Relaxed structures: Ta4NbCr3C4

Shear strain was applied to Ta4NbCr3C4 between [001] and [010]. The strain is the decrease of the right angle between them, in hundredths of a radian. Indices refer to the conventional cell of the ordered crystal (Pm). Only the atoms relaxed in the strained cells.

Ta4NbCr3C4 (Pm), relaxed in SCAN (VASP):
{"group": "Pm", "cell": {"a": 4.694, "b": 3.021, "c": 10.341, "beta": 92.91}, "sites": [["C", "1a", 0.0201, 0, 0.0049], ["C", "1a", 0.973, 0, 0.4969], ["C", "1b", 0.9874, 0.5, 0.7445], ["C", "1b", 0.9936, 0.5, 0.2529], ["Cr", "1a", 0.2098, 0, 0.3432], ["Cr", "1a", 0.7638, 0, 0.6594], ["Cr", "1a", 0.7867, 0, 0.1607], ["Nb", "1b", 0.2937, 0.5, 0.1025], ["Ta", "1a", 0.2606, 0, 0.8349], ["Ta", "1b", 0.2531, 0.5, 0.582], ["Ta", "1b", 0.7048, 0.5, 0.4027], ["Ta", "1b", 0.7534, 0.5, 0.9155]]}

Ta4NbCr3C4 (Pm), +1.8% shear strain between [001] and [010], relaxed in r2SCAN (VASP):
12
Lattice="-0.2331 -0.0021 -4.7154 -0.0273 -3.032 0 -10.3755 -0.0935 0.0041" pbc="T T T"
C -8.008 -1.588 -4.691
C -5.477 -3.079 -4.589
C -2.894 -1.54 -4.65
Cr -8.887 -0.082 -3.704
Cr -3.736 -3.064 -3.601
Ta -1.057 -1.529 -3.553
Ta -6.38 -1.574 -3.331
Nb -9.398 -1.601 -1.365
Ta -4.411 -1.554 -1.188
Ta -1.772 -0.016 -1.221
Cr -6.901 -3.091 -0.991
C -10.315 -0.096 -0.098

Ta4NbCr3C4 (Pm), +1.8% shear strain between [001] and [010], relaxed in PBEsol (Quantum ESPRESSO):
12
Lattice="-0.2326 -0.0021 -4.6913 -0.0271 -3.0093 0 -10.3097 -0.0928 0.0021" pbc="T T T"
C -7.958 -1.576 -4.673
C -5.443 -3.056 -4.56
C -2.881 -1.529 -4.62
Cr -8.831 -0.08 -3.705
Cr -3.713 -3.04 -3.585
Ta -1.045 -1.516 -3.54
Ta -6.338 -1.561 -3.312
Nb -9.343 -1.591 -1.362
Ta -4.387 -1.544 -1.178
Ta -1.766 -0.017 -1.213
Cr -6.856 -3.069 -0.974
C -10.244 -0.095 -0.103

Ta4NbCr3C4 (Pm), +3.6% shear strain between [001] and [010], relaxed in r2SCAN (VASP):
12
Lattice="-0.2331 -0.0042 -4.7154 -0.0545 -3.032 0 -10.3755 -0.187 0.0041" pbc="T T T"
C -8.022 -1.66 -4.691
C -5.504 -3.126 -4.588
C -2.908 -1.564 -4.65
Cr -8.888 -0.164 -3.705
Cr -3.764 -3.095 -3.6
Ta -1.072 -1.542 -3.553
Ta -6.394 -1.633 -3.33
Nb -9.411 -1.686 -1.367
Ta -4.424 -1.593 -1.188
Ta -1.772 -0.032 -1.222
Cr -6.927 -3.15 -0.989
C -10.315 -0.192 -0.098

Ta4NbCr3C4 (Pm), +3.6% shear strain between [001] and [010], relaxed in PBEsol (Quantum ESPRESSO):
12
Lattice="-0.2326 -0.0042 -4.6913 -0.0542 -3.0093 0 -10.3097 -0.1856 0.0021" pbc="T T T"
C -7.971 -1.647 -4.673
C -5.469 -3.103 -4.559
C -2.895 -1.553 -4.621
Cr -8.832 -0.16 -3.706
Cr -3.74 -3.071 -3.585
Ta -1.059 -1.527 -3.54
Ta -6.352 -1.617 -3.31
Nb -9.356 -1.677 -1.364
Ta -4.401 -1.584 -1.179
Ta -1.765 -0.034 -1.213
Cr -6.882 -3.129 -0.973
C -10.244 -0.189 -0.104

Ta4NbCr3C4 (Pm), +5.4% shear strain between [001] and [010], relaxed in r2SCAN (VASP):
12
Lattice="-0.2331 -0.0064 -4.7154 -0.0818 -3.032 0 -10.3755 -0.2804 0.0041" pbc="T T T"
C -8.035 -1.732 -4.691
C -2.921 -1.588 -4.65
C -5.53 -3.173 -4.587
Cr -8.891 -0.246 -3.705
Cr -3.792 -3.127 -3.6
Ta -1.087 -1.555 -3.553
Ta -6.409 -1.691 -3.327
Nb -9.423 -1.771 -1.369
Ta -4.437 -1.631 -1.189
Ta -1.771 -0.048 -1.223
Cr -6.952 -3.209 -0.987
C -10.316 -0.288 -0.099

Ta4NbCr3C4 (Pm), +5.4% shear strain between [001] and [010], relaxed in PBEsol (Quantum ESPRESSO):
12
Lattice="-0.2326 -0.0063 -4.6913 -0.0813 -3.0093 0 -10.3097 -0.2783 0.0021" pbc="T T T"
C -7.985 -1.718 -4.672
C -5.496 -3.15 -4.558
C -2.909 -1.577 -4.621
Cr -8.834 -0.241 -3.706
Cr -3.768 -3.102 -3.584
Ta -1.074 -1.538 -3.539
Ta -6.366 -1.673 -3.308
Nb -9.369 -1.763 -1.366
Ta -4.414 -1.623 -1.18
Ta -1.764 -0.05 -1.214
Cr -6.907 -3.188 -0.972
C -10.244 -0.284 -0.104

Ta4NbCr3C4 (Pm), +5.4% shear strain between [001] and [010], relaxed in SCAN (VASP):
12
Lattice="-0.2363 -0.0063 -4.6878 -0.0815 -3.0208 0 -10.3409 -0.2794 -0.0047" pbc="T T T"
C -8.001 -1.725 -4.661
C -5.512 -3.16 -4.563
C -2.917 -1.582 -4.631
Cr -8.869 -0.247 -3.692
Cr -3.786 -3.115 -3.583
Ta -1.098 -1.549 -3.53
Ta -6.386 -1.684 -3.304
Nb -9.388 -1.767 -1.385
Ta -1.847 -3.068 -1.223
Ta -4.422 -1.625 -1.192
Cr -6.92 -3.196 -0.984
C -10.295 -0.287 -0.098
